BaCdMgTe3 (Cmcm)

This crystal was derived from BaCaMgTe3 (Cmcm) by replacing Ca by Cd.

Method
The geometry is from r2SCAN (our DFT code, 500 eV cutoff) under symmetry constraints. Single-point runs followed with the hybrid HSE06 (our DFT code). Values from PBEsol (our DFT code) and the machine-learned potential PET-MAD-S 1.6 follow a separate relaxation.

Computing times, on virtual CPUs of a shared AMD EPYC server
Method | k-points | One run
r2SCAN (our DFT code) | 6×6×2 | 2.1 min on 1 CPU
PBEsol (our DFT code) | 6×6×2 | 64 s on 1 CPU
MVS (VASP) | 6×6×2 | not given
r2SCAN+D3(BJ)-ATM (our DFT code) | 6×6×2 | 58 s on 1 CPU
DD-PBE0 (VASP) | 3×3×1 | not given
HSE06 (our DFT code) | 3×3×1 | 56 s on 1 CPU
PET-MAD-S 1.6 | n/a | under 1 s on 1 CPU
One run is the wall time to compute the 12-atom cell from scratch, at fixed geometry with those k-points, plus any analysis of its bands, orbitals and charges, which differs between methods. One run of DD-PBE0 (VASP) leaves out the run for its permittivity.

Spin-orbit coupling is left out of the properties listed below, though the crystal holds Te.

Structure
Orthorhombic, Cmcm (No. 63), with a = 4.565 Å, b = 15.279 Å, c = 11.364 Å
Mg 4c (0, 0.4736, 1/4)
Cd 4a (0, 0, 0)
Te 4c (0, 0.0784, 1/4), 8f (0, 0.3663, 0.0549)
Ba 4c (0, 0.2443, 3/4)

Ba has 6 Te at 3.54 to 3.60 Å; Mg has 4 Te at 2.76 to 2.79 Å; Cd has 6 Te at 3.08 to 3.13 Å.

Properties
Property | Method and value
Band gap (eV) | r2SCAN gives 1.34, HSE06 gives 1.64, PBEsol gives 0.76
Formation energy (eV/atom) | r2SCAN gives −1.151, PBEsol gives −0.931, PET-MAD-S 1.6 gives −1.182
Volume per atom (Å³) | r2SCAN gives 33.03, PBEsol gives 31.19, PET-MAD-S 1.6 gives 32.66
Mean static permittivity | r2SCAN gives 21.6
Bulk modulus (GPa) | PBEsol gives 34, PET-MAD-S 1.6 gives 32
Harmonic-mean electron mass (m_e) | r2SCAN gives 0.291, PBEsol gives 0.210
Harmonic-mean hole mass (m_e) | r2SCAN gives 0.61, PBEsol gives 0.49
Mean electronic permittivity | r2SCAN gives 7.48

In r2SCAN the valence edge is mainly Te p. MVS in the program VASP disagrees on the harmonic-mean electron mass, giving 0.435 m_e.

Stability
At 0 K, r2SCAN finds no imaginary vibration at the zone centre.